Relaxed structures from a DFT study of Sb on Te's site in TeO2 (P41212)

They can include metastable forms and reference structures, such as a clean host or a free molecule. Learned potentials proposed many of the starting structures, and made any amorphous part.

A periodic cell (O32SbTe15, charge -1), relaxed in r2SCAN:
48
Lattice="-9.6885 0 0 0 -9.6885 0 -4.8443 -4.8443 7.7035" pbc="T T T"
Sb -9.591 -9.591 -0.001
Te -9.536 -4.711 -0.001
Te -4.704 -4.703 0
O -7.987 -6.032 0.504
O -3.113 -5.995 0.511
O -7.873 -1.186 0.489
O -3.11 -1.153 0.52
O -4.156 -8.414 1.409
O -8.984 -3.586 1.405
O -4.146 -3.57 1.402
O -8.978 -8.416 1.476
Te -7.477 -7.189 1.919
Te -2.551 -7.128 1.91
Te -7.384 -2.285 1.909
Te -2.556 -2.266 1.932
O -6.106 -10.339 2.443
O -10.924 -5.519 2.428
O -6.111 -5.472 2.421
O -11.002 -10.347 2.497
O -3.723 -11.458 3.331
O -8.54 -11.441 3.3
O -3.667 -6.584 3.318
O -8.514 -6.577 3.376
Te -4.997 -4.972 3.828
Te -9.817 -9.84 3.877
Te -4.977 -9.821 3.852
Te -9.817 -4.973 3.852
O -11.418 -3.667 4.327
O -6.612 -8.564 4.372
O -11.425 -8.507 4.386
O -6.594 -3.692 4.404
O -5.505 -6.155 5.208
O -10.318 -10.951 5.285
O -5.493 -10.949 5.263
O -10.363 -6.077 5.277
Te -12.032 -12.321 5.785
Te -7.129 -12.225 5.796
Te -11.972 -7.392 5.794
Te -7.109 -7.4 5.772
O -13.259 -4.134 6.227
O -13.255 -8.999 6.296
O -8.414 -8.99 6.302
O -8.428 -4.139 6.299
O -10.874 -12.83 7.199
O -6.03 -12.714 7.217
O -10.836 -7.954 7.193
O -5.996 -7.954 7.183
Te -9.554 -14.381 7.703

A periodic cell (O32SbTe15, charge +1), relaxed in r2SCAN:
48
Lattice="-9.6885 0 0 0 -9.6885 0 -4.8443 -4.8443 7.7035" pbc="T T T"
Te -9.519 -4.74 0.018
Te -4.692 -4.691 0.004
O -8.21 -1.252 0.419
O -3.132 -1.184 0.432
O -3.121 -5.996 0.546
O -7.902 -5.964 0.564
O -4.166 -8.431 1.408
O -4.163 -3.557 1.417
O -8.931 -8.4 1.488
O -9.021 -3.629 1.473
Te -7.493 -2.299 1.903
Te -2.576 -2.286 1.86
Te -7.362 -7.085 1.99
Te -2.591 -7.111 1.972
O -10.821 -10.283 2.185
O -6.187 -10.373 2.448
O -10.976 -5.527 2.446
O -6.084 -5.536 2.582
O -8.55 -11.467 3.348
O -3.631 -11.377 3.297
O -8.54 -6.605 3.373
O -3.714 -6.606 3.421
Te -9.822 -9.771 3.74
Te -5.023 -9.866 3.852
Te -9.837 -4.994 3.851
Te -4.928 -4.973 3.963
O -11.451 -8.556 4.288
O -11.423 -3.668 4.322
O -6.624 -3.701 4.348
O -6.522 -8.462 4.414
O -10.357 -10.914 5.143
O -5.536 -11.024 5.258
O -10.38 -6.123 5.261
O -5.423 -5.947 5.551
Te -11.911 -12.19 5.714
Te -11.956 -7.435 5.736
Te -7.148 -12.334 5.794
Te -7.131 -7.42 5.856
O -8.47 -4.18 6.233
O -13.218 -4.08 6.179
O -13.272 -9.015 6.299
O -8.394 -8.998 6.299
O -10.803 -12.744 7.145
O -10.838 -7.964 7.158
O -6.088 -13.047 7.266
O -6.02 -7.974 7.276
Te -9.584 -14.364 7.688
Sb -14.26 -14.268 7.674

A periodic cell (O32SbTe15, atomic moments summing to 0.8 μB), relaxed in r2SCAN:
48
Lattice="-9.6885 0 0 0 -9.6885 0 -4.8443 -4.8443 7.7035" pbc="T T T"
Te -9.532 -4.711 0.01
O -7.966 -6.012 0.521
O -3.111 -6.004 0.52
O -8.012 -1.205 0.487
O -3.1 -1.159 0.48
O -4.159 -8.426 1.41
O -8.995 -3.6 1.438
O -4.155 -3.561 1.405
O -8.967 -8.404 1.479
Te -7.431 -7.142 1.943
Te -2.571 -7.124 1.935
Te -7.423 -2.292 1.93
Te -2.558 -2.272 1.903
O -6.141 -10.355 2.448
O -10.933 -10.334 2.39
O -10.954 -5.521 2.439
O -6.107 -5.501 2.471
O -8.538 -11.457 3.346
O -3.683 -11.423 3.315
O -8.535 -6.594 3.369
O -3.695 -6.598 3.354
Te -9.822 -9.818 3.836
Te -4.994 -9.837 3.852
Te -9.827 -4.983 3.852
Te -4.975 -4.975 3.869
O -11.426 -3.673 4.331
O -11.439 -8.534 4.351
O -6.572 -8.514 4.39
O -6.611 -3.686 4.353
O -10.337 -10.942 5.243
O -5.515 -10.977 5.259
O -10.37 -6.101 5.269
O -5.485 -6.073 5.329
Te -11.979 -12.268 5.762
Te -7.136 -12.264 5.773
Te -11.967 -7.413 5.77
Te -7.115 -7.4 5.808
O -13.237 -4.121 6.216
O -13.265 -9.006 6.296
O -8.399 -8.996 6.301
O -8.438 -4.152 6.266
O -6.042 -12.854 7.208
O -10.85 -12.807 7.183
O -10.843 -7.953 7.182
O -5.998 -7.943 7.225
Sb -14.351 -14.353 7.694
Te -9.553 -14.376 7.692
Te -9.538 -9.538 7.703

A periodic cell (O32SbTe15, charge +1), relaxed in r2SCAN:
48
Lattice="-9.6885 0 0 0 -9.6885 0 -4.8443 -4.8443 7.7035" pbc="T T T"
Sb -9.446 -9.384 0.325
O -3.122 -1.164 0.388
O -3.092 -6.011 0.519
O -7.85 -5.901 0.511
O -8.126 -1.162 0.527
O -4.101 -3.571 1.34
O -4.178 -8.437 1.374
O -9.036 -3.572 1.412
O -8.889 -8.176 1.663
Te -2.601 -2.343 1.752
O -10.564 -10.161 1.942
Te -2.574 -7.149 1.937
Te -7.453 -2.328 1.912
Te -7.264 -6.972 1.962
O -6.118 -10.44 2.417
O -10.901 -5.599 2.423
O -5.969 -5.373 2.417
O -3.555 -11.37 3.225
O -8.499 -11.487 3.37
O -3.697 -6.619 3.357
O -8.312 -6.386 3.418
Te -5.003 -9.902 3.848
Te -9.746 -9.806 3.755
Te -9.834 -4.989 3.855
Te -4.916 -5.007 3.94
O -11.416 -8.58 4.246
O -6.59 -8.608 4.359
O -11.582 -3.886 4.402
O -6.597 -3.774 4.394
O -10.5 -11.038 4.939
O -5.456 -11.099 5.242
O -10.278 -6.209 5.226
O -5.502 -6.169 5.308
Te -12.042 -12.326 5.722
Te -11.914 -7.457 5.699
Te -7.119 -7.447 5.747
Te -7.092 -12.404 5.841
O -8.453 -9.102 6.214
O -13.29 -8.99 6.235
O -8.497 -4.173 6.212
O -13.375 -4.129 6.386
O -10.847 -12.768 7.118
O -10.849 -8.005 7.157
O -6.065 -8.005 7.22
O -6.136 -13.147 7.375
Te -9.594 -14.384 7.669
Te -14.343 -9.563 7.685
Te -9.531 -9.599 7.659

A periodic cell (O64SbTe31, charge -1), relaxed in r2SCAN:
96
Lattice="0 9.6885 -7.7035 9.6885 0 -7.7035 -9.6885 0 -7.7035" pbc="T T T"
O -1.323 8.997 -20.623
O 1.139 7.937 -19.79
Te -0.146 9.525 -19.253
Te 4.698 9.535 -19.246
O -1.75 6.001 -18.749
O -0.666 8.403 -17.829
O 4.169 8.403 -17.837
Te -2.283 7.121 -17.328
Te 2.553 7.104 -17.329
O -3.571 5.513 -16.814
O 1.255 5.507 -16.815
O -1.168 6.587 -15.912
O 3.669 6.575 -15.906
Te -4.704 4.984 -15.407
Te 0.132 4.961 -15.404
O -3.113 3.686 -14.885
O 1.694 3.651 -14.898
O -7.883 8.491 -14.912
O -3.102 8.519 -14.901
O 1.733 8.511 -14.905
O 6.551 8.511 -14.885
O -4.175 6.116 -13.999
O 0.672 6.089 -13.995
O 5.509 6.083 -13.999
O 0.679 1.258 -13.924
Te -2.563 2.543 -13.49
Te 2.18 2.475 -13.491
Te -7.399 7.393 -13.49
Te -2.568 7.406 -13.485
Te 2.27 7.392 -13.485
Te 7.097 7.392 -13.472
O -6.117 4.148 -12.963
O -1.263 4.145 -12.973
O 3.548 4.186 -12.974
O -6.113 9.005 -12.956
O -1.289 9.024 -12.983
O 3.566 9.005 -12.981
O -3.681 3.075 -12.069
O 5.977 3.09 -12.082
O -3.691 7.938 -12.065
O 1.142 7.938 -12.085
O 5.958 7.905 -12.066
O 1.144 3.093 -12.028
Te -0.146 4.68 -11.55
Te 4.664 4.702 -11.579
Te -0.165 9.543 -11.56
Te 4.679 9.543 -11.56
Te -4.988 4.665 -11.531
O -1.75 1.145 -11.025
O 3.088 1.135 -11.03
O -6.598 5.98 -11.029
O -1.783 5.961 -11.044
O 3.075 6.011 -11.041
O 9.004 3.579 -10.152
O -0.693 8.369 -10.188
O -5.504 3.551 -10.134
O -0.684 3.569 -10.127
O 4.147 3.574 -10.146
O 4.144 8.429 -10.136
Te -7.213 2.181 -9.618
Te -2.296 2.271 -9.624
Te 2.56 2.282 -9.63
Te 7.394 2.291 -9.619
Te -2.296 7.098 -9.637
Te 2.544 7.127 -9.619
O -8.429 0.678 -9.186
O -3.598 0.672 -9.114
O 1.257 0.673 -9.112
O 6.095 0.67 -9.113
O -3.604 5.508 -9.11
O 1.261 5.51 -9.116
O -6.036 1.695 -8.212
O -1.176 1.734 -8.205
O 3.677 1.747 -8.209
O 8.493 1.807 -8.199
O -1.176 6.552 -8.224
O 3.687 6.576 -8.225
Sb -9.616 0.072 -7.703
Te -4.727 0.132 -7.706
Te 0.134 0.134 -7.704
Te 4.972 0.136 -7.702
Te -4.73 4.958 -7.704
Te 0.136 4.972 -7.705
O -3.115 3.667 -7.204
O 1.746 3.675 -7.198
O -4.181 1.253 -6.294
O 0.673 1.255 -6.293
O 5.51 1.26 -6.29
O 0.671 6.093 -6.293
Te -2.585 2.552 -5.78
Te 2.281 2.56 -5.776
O -1.288 4.17 -5.272
O 1.132 3.087 -4.377
Te -0.154 4.699 -3.864
O 3.094 1.147 -3.378
O -1.75 1.143 -3.32

A periodic cell (O64SbTe31, charge +1), relaxed in r2SCAN:
96
Lattice="0 9.6885 -7.7035 9.6885 0 -7.7035 -9.6885 0 -7.7035" pbc="T T T"
O -0.88 9.251 -21.168
O 1.15 7.94 -19.757
Te -0.047 9.62 -19.348
O -0.802 8.417 -18.151
O 4.136 8.401 -17.885
Te -2.297 7.075 -17.379
Te 2.556 7.117 -17.34
O -3.608 5.532 -16.786
O 1.284 5.499 -16.827
O -1.108 6.617 -15.997
O -6.034 6.617 -15.868
O 3.697 6.573 -15.937
Te -4.717 4.992 -15.361
Te 0.178 5.01 -15.385
Sb 0.228 0.309 -15.083
O 6.566 8.521 -15.015
O -3.094 3.722 -14.86
O 1.837 3.817 -14.855
O -8.152 8.523 -14.87
O -3.059 8.55 -14.896
O 1.767 8.562 -14.871
O -4.197 6.132 -13.965
O 0.644 6.183 -13.992
O 5.572 6.15 -14.019
O 0.776 1.555 -13.775
Te 7.085 7.365 -13.635
Te -2.577 2.578 -13.454
Te -7.463 7.378 -13.479
Te -2.563 7.406 -13.483
Te 2.287 7.408 -13.479
Te 2.416 2.712 -13.428
O -6.121 4.165 -12.972
O 3.732 4.308 -12.995
O -6.162 8.995 -13.014
O 3.608 8.988 -12.974
O -1.197 4.116 -12.939
O -1.22 8.944 -12.922
O 6.164 8.095 -12.17
O -3.695 7.957 -12.082
O -3.708 3.104 -12.049
O 6.032 3.063 -12.007
O 1.382 3.301 -11.959
O 1.206 7.923 -12.015
Te -5.028 9.529 -11.595
Te 4.706 9.556 -11.553
Te 9.522 4.608 -11.478
Te -5.024 4.696 -11.531
Te -0.115 4.737 -11.525
Te 4.775 4.715 -11.482
Te -0.117 9.472 -11.488
O -1.699 1.186 -11.165
O 3.063 1.147 -11.053
O -6.635 6.007 -11.082
O 7.883 5.861 -11.023
O -1.767 5.971 -11.028
O 3.128 5.952 -10.994
O 4.26 8.335 -10.188
O 9.026 3.436 -10.079
O 4.187 3.535 -10.137
O -5.57 3.561 -10.13
O -0.615 3.56 -10.134
O -0.638 8.344 -10.066
Te -2.23 2.27 -9.69
Te 7.397 2.108 -9.559
Te -7.164 2.225 -9.598
Te 2.548 2.284 -9.644
Te -2.288 7.123 -9.634
Te 2.59 7.13 -9.633
O -3.566 0.685 -9.159
O 5.978 0.661 -9.189
O 1.249 0.643 -9.15
O -3.587 5.485 -9.125
O 1.234 5.569 -9.093
O -8.548 0.726 -9.02
O -1.147 1.719 -8.258
O -6.031 1.702 -8.193
O 3.642 1.736 -8.198
O -1.236 6.577 -8.155
O 8.354 1.347 -8.042
Te -4.662 0.135 -7.724
Te 0.15 0.138 -7.704
Te 4.909 0.149 -7.707
Te -4.695 4.961 -7.716
Te 0.14 4.977 -7.684
O -3.091 3.707 -7.152
O 1.738 3.706 -7.176
O -4.172 1.273 -6.308
O 0.659 1.282 -6.306
O 5.514 1.258 -6.317
O 0.645 6.095 -6.245
Te -2.563 2.548 -5.758
Te 2.27 2.558 -5.775
O -1.246 4.1 -5.237
O 1.17 3.053 -4.332
O -1.779 1.025 -3.279
O 3.045 1.048 -3.275

A periodic cell (O64SbTe31, atomic moments summing to 0.8 μB), relaxed in r2SCAN:
96
Lattice="0 9.6885 -7.7035 9.6885 0 -7.7035 -9.6885 0 -7.7035" pbc="T T T"
O -1.248 9.034 -20.726
O 1.131 7.923 -19.77
Te -0.151 9.551 -19.274
O -1.75 5.983 -18.739
O -0.695 8.421 -17.869
O 4.158 8.409 -17.855
Te -2.285 7.117 -17.333
Te 2.554 7.115 -17.333
O -3.578 5.518 -16.818
O 1.261 5.515 -16.816
O -1.155 6.597 -15.919
O 3.682 6.588 -15.918
Te -4.702 4.985 -15.407
Te 0.14 4.985 -15.399
O -3.093 3.683 -14.902
O 1.726 3.682 -14.889
O -8.027 8.479 -14.916
O -3.091 8.532 -14.894
O 1.74 8.527 -14.893
O 6.595 8.525 -14.92
O -4.169 6.108 -13.995
O 0.674 6.113 -13.987
O 5.528 6.116 -13.997
O 0.708 1.287 -13.917
Te -2.564 2.563 -13.481
Te 2.26 2.55 -13.473
Te -7.446 7.383 -13.479
Te -2.572 7.403 -13.479
Te 2.274 7.408 -13.475
Te 7.124 7.409 -13.495
O -6.124 4.17 -12.968
O -1.271 4.172 -12.956
O 3.579 4.196 -12.971
O -6.15 8.999 -12.985
O 3.576 9.013 -12.978
O -1.269 8.994 -12.941
O -3.697 3.093 -12.076
O 5.992 3.083 -12.061
O -3.709 7.936 -12.074
O 1.154 7.94 -12.05
O 6.017 7.958 -12.078
O 1.171 3.117 -12.035
Te -4.989 4.699 -11.556
Te 4.698 4.699 -11.555
Te -5.014 9.53 -11.573
Te 4.7 9.552 -11.564
Te -0.136 4.699 -11.547
Te 9.53 4.675 -11.538
Te -0.138 9.538 -11.539
O -6.565 1.178 -11.077
O -1.747 1.157 -11.058
O 3.082 1.142 -11.042
O -6.604 5.993 -11.049
O -1.724 6.024 -11.03
O 3.094 5.993 -11.035
O 4.169 8.421 -10.152
O 8.998 3.541 -10.124
O -5.49 3.582 -10.137
O -0.678 3.579 -10.131
O 4.17 3.565 -10.14
O -0.652 8.449 -10.078
Te 7.385 2.243 -9.632
Te -7.135 2.262 -9.637
Te -2.28 2.275 -9.633
Te 2.561 2.273 -9.629
Te -2.278 7.126 -9.612
Te 2.564 7.123 -9.628
O -8.393 0.705 -9.197
O -3.572 0.672 -9.122
O 1.262 0.671 -9.117
O 6.081 0.662 -9.144
O -3.569 5.53 -9.111
O 1.26 5.528 -9.105
O -6.002 1.728 -8.222
O -1.16 1.741 -8.217
O 3.683 1.737 -8.21
O 8.486 1.662 -8.198
O -1.16 6.596 -8.188
O 3.686 6.595 -8.21
Te -4.703 0.139 -7.711
Te 0.139 0.138 -7.704
Te 4.978 0.135 -7.706
Sb -9.505 0.18 -7.708
Te -4.698 4.99 -7.704
Te 0.136 4.976 -7.701
O -3.101 3.681 -7.192
O 1.737 3.68 -7.197
O -4.172 1.259 -6.293
O 0.672 1.259 -6.288
O 5.53 1.258 -6.301
O 0.664 6.076 -6.262
Te -2.573 2.554 -5.776
Te 2.273 2.56 -5.777
O -1.281 4.158 -5.254
O 1.14 3.08 -4.365
O -1.764 1.135 -3.343

A periodic cell (O32SbTe15, charge +1), relaxed in HSE06:
48
Lattice="-9.6885 0 0 0 -9.6885 0 -4.8443 -4.8443 7.7035" pbc="T T T"
Sb -9.424 -9.352 0.362
O -3.16 -1.17 0.392
O -3.106 -6.01 0.526
O -7.85 -5.879 0.519
O -8.145 -1.139 0.541
O -4.095 -3.579 1.333
O -4.175 -8.425 1.364
O -9.033 -3.555 1.403
O -8.875 -8.138 1.662
Te -2.635 -2.339 1.741
O -10.533 -10.139 1.942
Te -2.583 -7.135 1.937
Te -7.467 -2.304 1.906
Te -7.268 -6.933 1.966
O -6.114 -10.447 2.419
O -10.9 -5.611 2.428
O -5.953 -5.369 2.424
O -3.567 -11.376 3.209
O -8.497 -11.477 3.361
O -3.688 -6.611 3.356
O -8.306 -6.353 3.412
Te -5.017 -9.919 3.849
Te -9.751 -9.819 3.758
Te -9.853 -5.001 3.858
Te -4.919 -5.025 3.95
O -11.396 -8.576 4.242
O -6.583 -8.623 4.357
O -11.599 -3.91 4.413
O -6.575 -3.785 4.419
O -10.527 -11.045 4.903
O -5.457 -11.101 5.239
O -10.285 -6.216 5.221
O -5.512 -6.197 5.284
Te -12.045 -12.352 5.723
Te -11.896 -7.476 5.692
Te -7.102 -7.466 5.735
Te -7.06 -12.431 5.861
O -8.453 -9.1 6.215
O -13.289 -8.974 6.238
O -8.497 -4.154 6.223
O -13.388 -4.11 6.428
O -10.852 -12.78 7.11
O -10.846 -8.031 7.14
O -6.074 -8.035 7.204
O -6.133 -13.203 7.378
Te -9.589 -14.364 7.672
Te -9.52 -9.593 7.65
Te -14.325 -9.545 7.683

A periodic cell (O32SbTe15, charge -1), relaxed in HSE06:
48
Lattice="-9.6885 0 0 0 -9.6885 0 -4.8443 -4.8443 7.7035" pbc="T T T"
Sb -9.577 -9.577 0
Te -4.698 -9.52 0.001
Te -4.682 -4.682 0
O -7.994 -6.028 0.507
O -3.118 -5.994 0.514
O -7.873 -1.195 0.492
O -3.12 -1.15 0.524
O -4.146 -8.411 1.407
O -8.97 -3.59 1.403
O -4.133 -3.572 1.402
O -8.964 -8.415 1.474
Te -7.502 -7.183 1.912
Te -2.569 -7.111 1.914
Te -7.396 -2.275 1.916
Te -2.573 -2.249 1.934
O -6.104 -10.35 2.444
O -10.925 -5.528 2.429
O -6.105 -5.485 2.422
O -11.005 -10.361 2.502
O -8.543 -11.427 3.297
O -3.721 -11.443 3.328
O -3.667 -6.57 3.319
O -8.518 -6.566 3.369
Te -5.014 -4.986 3.83
Te -9.831 -9.857 3.874
Te -4.994 -9.838 3.852
Te -9.835 -4.991 3.851
O -11.409 -3.671 4.335
O -6.598 -8.563 4.376
O -11.414 -8.508 4.384
O -6.582 -3.697 4.407
O -5.518 -6.159 5.203
O -10.33 -10.947 5.284
O -5.506 -10.946 5.261
O -10.374 -6.077 5.276
Te -12.028 -12.344 5.792
Te -7.117 -12.24 5.789
Te -11.954 -7.413 5.79
Te -7.094 -7.416 5.77
O -13.257 -4.121 6.231
O -13.253 -8.99 6.298
O -8.415 -8.979 6.302
O -8.432 -4.125 6.303
O -10.871 -12.838 7.196
O -6.037 -12.715 7.213
O -10.836 -7.96 7.19
O -5.994 -7.964 7.179
Te -14.363 -9.542 7.703

A periodic cell (O32SbTe15, net moment 1 μB), relaxed in HSE06:
48
Lattice="-9.6885 0 0 0 -9.6885 0 -4.8443 -4.8443 7.7035" pbc="T T T"
Sb -9.471 -9.472 0.008
Te -9.524 -4.695 0
O -7.974 -6.007 0.519
O -3.113 -6.006 0.512
O -8.04 -1.19 0.5
O -3.102 -1.149 0.493
O -4.149 -8.422 1.402
O -8.991 -3.596 1.423
O -4.135 -3.564 1.4
O -8.966 -8.381 1.49
Te -7.442 -7.121 1.936
Te -2.582 -7.112 1.924
Te -7.452 -2.284 1.928
Te -2.567 -2.258 1.907
O -10.923 -10.351 2.401
O -6.141 -10.374 2.443
O -10.941 -5.54 2.435
O -6.089 -5.506 2.446
O -8.537 -11.456 3.349
O -3.684 -11.413 3.309
O -3.687 -6.585 3.339
O -8.504 -6.562 3.373
Te -9.834 -9.834 3.846
Te -9.841 -4.999 3.85
Te -5.017 -9.862 3.852
Te -4.982 -4.998 3.854
O -11.414 -3.674 4.333
O -11.424 -8.541 4.359
O -6.575 -8.539 4.388
O -6.602 -3.705 4.363
O -5.527 -10.993 5.255
O -10.35 -10.942 5.25
O -10.382 -6.107 5.259
O -5.501 -6.095 5.291
Te -11.969 -12.29 5.764
Te -7.132 -12.294 5.771
Te -11.958 -7.43 5.768
Te -7.095 -7.418 5.791
O -13.235 -4.12 6.219
O -13.266 -9 6.291
O -8.413 -8.977 6.3
O -8.442 -4.154 6.273
O -6.043 -12.885 7.206
O -10.854 -12.827 7.18
O -10.856 -7.958 7.188
O -5.991 -7.95 7.207
Te -9.538 -14.373 7.699
Te -9.523 -9.525 7.703

A periodic cell (O32SbTe15, charge +1), relaxed in DD-RSH-CAM:
48
Lattice="-9.6885 0 0 0 -9.6885 0 -4.8443 -4.8443 7.7035" pbc="T T T"
Sb -9.404 -9.319 0.395
O -3.202 -1.149 0.443
O -3.109 -5.971 0.566
O -7.824 -5.801 0.553
O -8.137 -1.093 0.581
O -4.165 -8.386 1.329
O -4.111 -3.572 1.306
O -9.027 -3.509 1.365
O -8.867 -8.047 1.626
Te -2.71 -2.34 1.753
O -10.483 -10.088 1.939
Te -2.598 -7.108 1.938
Te -7.489 -2.279 1.901
Te -7.285 -6.878 1.968
O -5.959 -5.359 2.447
O -6.15 -10.455 2.451
O -10.919 -5.625 2.454
O -3.645 -11.411 3.203
O -8.516 -11.47 3.337
O -3.697 -6.597 3.333
O -8.312 -6.295 3.394
Te -9.763 -9.846 3.748
Te -5.057 -9.948 3.864
Te -9.878 -5.017 3.861
Te -4.933 -5.057 3.956
O -11.369 -8.582 4.242
O -6.584 -8.671 4.389
O -11.606 -3.958 4.455
O -6.553 -3.839 4.478
O -10.594 -11.077 4.794
O -5.483 -11.13 5.226
O -5.527 -6.266 5.224
O -10.28 -6.24 5.192
Te -12.048 -12.388 5.723
Te -11.854 -7.497 5.678
Te -7.079 -7.507 5.74
Te -7.046 -12.486 5.889
O -8.414 -9.115 6.249
O -8.483 -4.164 6.248
O -13.255 -8.954 6.256
O -13.355 -4.076 6.477
O -10.811 -12.768 7.058
O -10.79 -8.065 7.083
O -6.04 -8.045 7.178
O -6.126 -13.279 7.361
Te -9.502 -9.595 7.643
Te -9.585 -14.332 7.675
Te -14.292 -9.513 7.678

A periodic cell (O32SbTe15, charge -1), relaxed in DD-RSH-CAM:
48
Lattice="-9.6885 0 0 0 -9.6885 0 -4.8443 -4.8443 7.7035" pbc="T T T"
Sb -9.551 -9.551 0
Te -4.675 -9.494 0.001
Te -4.656 -4.655 0
O -8.003 -5.998 0.537
O -3.126 -5.968 0.541
O -7.882 -1.174 0.52
O -3.133 -1.123 0.553
O -8.954 -8.385 1.445
O -4.137 -8.384 1.381
O -8.96 -3.566 1.377
O -4.125 -3.547 1.379
Te -7.525 -7.16 1.91
Te -2.595 -7.086 1.916
Te -7.421 -2.254 1.921
Te -2.599 -2.225 1.936
O -6.125 -5.496 2.449
O -11.031 -10.376 2.526
O -6.13 -10.365 2.47
O -10.95 -5.541 2.455
O -8.569 -11.414 3.274
O -3.745 -11.43 3.304
O -8.544 -6.555 3.341
O -3.691 -6.559 3.297
Te -5.037 -5.01 3.836
Te -9.856 -9.88 3.868
Te -5.021 -9.865 3.852
Te -9.86 -5.015 3.851
O -6.585 -8.587 4.4
O -11.402 -8.533 4.406
O -11.398 -3.697 4.364
O -6.569 -3.723 4.43
O -5.521 -10.971 5.235
O -5.532 -6.185 5.178
O -10.387 -6.103 5.248
O -10.341 -10.967 5.256
Te -12.005 -12.367 5.795
Te -7.096 -12.265 5.784
Te -11.929 -7.439 5.789
Te -7.07 -7.441 5.769
O -13.226 -8.981 6.323
O -8.39 -8.97 6.325
O -13.228 -4.111 6.259
O -8.409 -4.115 6.328
O -5.967 -7.977 7.15
O -10.842 -12.847 7.166
O -6.016 -12.724 7.186
O -10.81 -7.968 7.163
Te -14.337 -9.518 7.703

A periodic cell (O32SbTe15, net moment 1 μB), relaxed in DD-RSH-CAM:
48
Lattice="-9.6885 0 0 0 -9.6885 0 -4.8443 -4.8443 7.7035" pbc="T T T"
Sb -9.438 -9.438 0.007
Te -4.654 -4.656 -0.001
O -3.124 -5.977 0.541
O -8.059 -1.163 0.527
O -3.112 -1.123 0.523
O -7.985 -5.978 0.55
O -4.138 -8.395 1.375
O -8.986 -3.57 1.396
O -4.125 -3.538 1.374
O -8.957 -8.351 1.468
Te -7.466 -7.096 1.938
Te -2.605 -7.088 1.925
Te -7.482 -2.259 1.926
Te -2.592 -2.235 1.91
O -10.948 -10.364 2.43
O -6.168 -10.39 2.469
O -10.965 -5.553 2.462
O -6.112 -5.518 2.473
O -8.562 -11.445 3.324
O -3.711 -11.403 3.285
O -3.71 -6.572 3.314
O -8.528 -6.549 3.35
Te -9.859 -9.857 3.845
Te -9.864 -5.021 3.85
Te -5.044 -9.89 3.852
Te -5.004 -5.023 3.855
O -11.411 -8.564 4.385
O -6.563 -8.566 4.412
O -11.4 -3.697 4.357
O -6.591 -3.731 4.388
O -10.362 -10.965 5.224
O -5.543 -11.021 5.228
O -10.396 -6.131 5.231
O -5.515 -6.12 5.263
Te -11.943 -12.313 5.763
Te -7.109 -12.324 5.774
Te -11.935 -7.452 5.768
Te -7.07 -7.444 5.788
O -13.204 -4.111 6.241
O -13.24 -8.989 6.318
O -8.387 -8.967 6.326
O -8.416 -4.149 6.299
O -10.824 -12.838 7.149
O -6.017 -12.904 7.179
O -10.828 -7.97 7.158
O -5.965 -7.961 7.178
Te -9.514 -14.351 7.7
Te -14.345 -9.516 7.703
